Relaxed structures: Hf3Rh2CuGaAl2

In Hf3Rh2CuGaAl2, one Al atom in 6 was replaced by Zn, Ge or Sn. All runs used one cell of 27 atoms, in which the atoms and the lattice relaxed.

Hf3Rh2CuGaAl2 (Cm), relaxed in r2SCAN:
{"group": "Cm", "cell": {"a": 7.199, "b": 12.406, "c": 3.319, "beta": 90.0}, "sites": [["Al", "4b", 0.2727, 0.1285, 0.5], ["Cu", "2a", 0.4044, 0, 0], ["Ga", "2a", 0.164, 0.5, 0.5001], ["Hf", "2a", 0.0025, 0, 0.0001], ["Hf", "4b", 0.103, 0.3026, 0.0001], ["Rh", "4b", 0.4065, 0.3313, 0.4998]]}

Hf3Rh2CuGaAl2 (Cm), relaxed in PBEsol:
{"group": "Cm", "cell": {"a": 7.168, "b": 12.358, "c": 3.298, "beta": 90.0}, "sites": [["Al", "4b", 0.2721, 0.1292, 0.5], ["Cu", "2a", 0.4045, 0, 0], ["Ga", "2a", 0.1656, 0.5, 0.5001], ["Hf", "2a", 0.0027, 0, 0.0001], ["Hf", "4b", 0.1028, 0.303, 0], ["Rh", "4b", 0.4063, 0.3313, 0.4998]]}

Zn substituting for Al in Hf3Rh2CuGaAl2 (Cm), 1 in 6, relaxed in r2SCAN:
27
Lattice="-3.2921 6.2165 -3.6113 3.2935 6.2158 3.609 3.292 0.0017 -7.2196" pbc="T T T"
Ga 1.646 6.212 -8.491
Rh 1.639 10.398 -6.569
Rh 1.649 2.076 -6.548
Cu 0.161 6.218 -6.526
Cu 3.129 6.225 -6.529
Al 1.648 4.535 -5.545
Zn 1.644 7.915 -5.523
Hf 3.297 9.952 -4.371
Hf 3.323 2.454 -4.328
Hf 0.03 6.238 -3.64
Hf 3.266 6.238 -3.61
Rh -1.642 4.107 -2.947
Rh 1.649 4.112 -2.924
Rh -1.648 8.323 -2.948
Rh 1.644 8.33 -2.874
Al 1.697 1.562 -1.989
Al 1.713 10.864 -1.985
Ga 5.004 6.218 -1.153
Ga 1.586 6.208 -1.143
Hf -0.015 3.725 -0.767
Hf 3.302 3.757 -0.741
Hf 3.292 8.643 -0.732
Hf -0.026 8.706 -0.741
Cu 3.298 6.203 0.685
Al 1.58 4.652 1.612
Al 1.598 7.772 1.614
Hf 3.293 6.21 3.557

Zn substituting for Al in Hf3Rh2CuGaAl2 (Cm), 1 in 6, relaxed in PBEsol:
27
Lattice="-3.2751 6.1893 -3.5928 3.2762 6.1889 3.5911 3.275 0.0013 -7.1833" pbc="T T T"
Ga 1.637 6.184 -8.448
Rh 1.643 2.069 -6.513
Cu 0.141 6.19 -6.494
Cu 3.132 6.198 -6.495
Rh 1.629 10.347 -6.533
Al 1.64 4.517 -5.517
Zn 1.634 7.878 -5.496
Hf 3.304 2.436 -4.301
Hf 3.278 9.914 -4.348
Hf 0.027 6.213 -3.625
Hf 3.249 6.214 -3.598
Rh -1.632 4.089 -2.931
Rh 1.639 4.096 -2.91
Rh -1.641 8.286 -2.93
Rh 1.634 8.292 -2.863
Al 1.679 1.57 -1.971
Al 1.694 10.803 -1.968
Ga 1.586 6.182 -1.154
Ga 4.969 6.19 -1.164
Hf -0.013 3.723 -0.758
Hf 3.285 3.743 -0.739
Hf 3.277 8.601 -0.73
Hf -0.027 8.656 -0.729
Cu 3.282 6.176 0.68
Al 1.582 4.618 1.611
Al 1.6 7.752 1.614
Hf 3.277 6.181 3.542

Ge substituting for Al in Hf3Rh2CuGaAl2 (Cm), 1 in 6, relaxed in r2SCAN:
27
Lattice="-3.3412 6.1785 -3.5726 3.3396 6.1929 3.5989 3.3409 -0.0157 -7.172" pbc="T T T"
Ga 1.684 6.147 -8.386
Rh 1.72 2.055 -6.492
Cu 0.076 6.182 -6.461
Cu 3.285 6.21 -6.453
Rh 1.625 10.298 -6.48
Al 1.689 4.528 -5.523
Ge 1.669 7.815 -5.495
Hf 3.343 2.412 -4.296
Hf 3.37 9.906 -4.311
Hf 0.001 6.193 -3.623
Hf 3.34 6.203 -3.587
Rh -1.62 4.086 -2.92
Rh 1.661 4.099 -2.907
Rh -1.691 8.273 -2.89
Rh 1.639 8.283 -2.87
Al 1.602 1.57 -1.958
Al 1.7 10.797 -1.954
Ga 1.629 6.191 -1.16
Ga 5.037 6.17 -1.137
Hf 3.34 8.601 -0.754
Hf 3.311 3.738 -0.724
Hf -0.003 3.764 -0.724
Hf -0.002 8.655 -0.709
Hf -0.002 12.321 0.001
Cu 3.319 6.149 0.679
Al 1.621 4.608 1.643
Al 1.735 7.774 1.645

Ge substituting for Al in Hf3Rh2CuGaAl2 (Cm), 1 in 6, relaxed in PBEsol:
27
Lattice="-3.3153 6.1585 -3.5599 3.3138 6.1712 3.5831 3.315 -0.0139 -7.1433" pbc="T T T"
Ga 1.669 6.131 -8.359
Rh 1.706 2.051 -6.464
Rh 1.617 10.261 -6.454
Cu 0.066 6.16 -6.439
Cu 3.266 6.186 -6.43
Al 1.674 4.512 -5.498
Ge 1.657 7.792 -5.474
Hf 3.317 2.397 -4.275
Hf 3.341 9.882 -4.295
Hf 0.001 6.175 -3.616
Hf 3.313 6.184 -3.58
Rh -1.61 4.075 -2.908
Rh 1.647 4.086 -2.895
Rh -1.678 8.245 -2.879
Rh 1.627 8.254 -2.862
Al 1.596 1.579 -1.944
Al 1.682 10.748 -1.942
Ga 1.62 6.169 -1.169
Ga 4.996 6.15 -1.149
Hf 3.287 3.733 -0.724
Hf -0.002 3.761 -0.72
Hf -0.003 8.613 -0.704
Hf 3.314 8.564 -0.749
Hf -0.001 12.285 -0.007
Cu 3.296 6.134 0.677
Al 1.615 4.581 1.64
Al 1.716 7.758 1.642

Sn substituting for Al in Hf3Rh2CuGaAl2 (Cm), 1 in 6, relaxed in r2SCAN:
27
Lattice="-3.3517 6.209 -3.5861 3.3526 6.2301 3.6216 3.3516 -0.0204 -7.2071" pbc="T T T"
Ga 1.687 6.171 -8.373
Rh 1.665 2.088 -6.519
Cu -0.058 6.163 -6.522
Cu 3.457 6.156 -6.528
Rh 1.691 10.382 -6.504
Al 1.694 4.6 -5.572
Sn 1.692 7.789 -5.551
Hf 3.33 2.438 -4.376
Hf 3.375 10.008 -4.286
Hf -0.026 6.166 -3.596
Hf 3.384 6.174 -3.593
Rh -1.703 4.12 -2.917
Rh 1.69 4.11 -2.927
Rh -1.667 8.304 -2.902
Rh 1.68 8.345 -2.848
Al 1.635 1.592 -1.96
Al 1.637 10.846 -1.929
Ga 1.694 6.22 -1.21
Ga 4.998 6.226 -1.158
Hf 0.029 8.658 -0.755
Hf 0.007 3.76 -0.73
Hf 3.323 3.782 -0.719
Hf 3.346 8.701 -0.716
Hf -0.006 0.013 -0.007
Cu 3.307 6.227 0.705
Al 1.698 4.592 1.679
Al 1.703 7.856 1.68

Sn substituting for Al in Hf3Rh2CuGaAl2 (Cm), 1 in 6, relaxed in PBEsol:
27
Lattice="-3.3254 6.1903 -3.5736 3.326 6.2098 3.6066 3.3252 -0.019 -7.1797" pbc="T T T"
Ga 1.672 6.154 -8.35
Rh 1.648 2.082 -6.494
Cu -0.065 6.144 -6.5
Cu 3.427 6.138 -6.503
Rh 1.676 10.348 -6.481
Al 1.677 4.58 -5.549
Sn 1.672 7.772 -5.529
Hf 3.304 2.422 -4.36
Hf 3.345 9.984 -4.274
Hf -0.024 6.147 -3.587
Hf 3.354 6.159 -3.591
Rh -1.691 4.108 -2.904
Rh 1.679 4.099 -2.915
Rh -1.65 8.278 -2.89
Rh 1.667 8.315 -2.838
Al 1.628 1.601 -1.946
Al 1.625 10.798 -1.916
Ga 1.684 6.2 -1.214
Ga 4.957 6.207 -1.172
Hf 0.007 3.76 -0.726
Hf 3.3 3.78 -0.717
Hf 0.026 8.619 -0.747
Hf 3.32 8.664 -0.709
Hf -0.005 0.018 -0.012
Cu 3.289 6.209 0.703
Al 1.688 4.57 1.674
Al 1.689 7.838 1.676
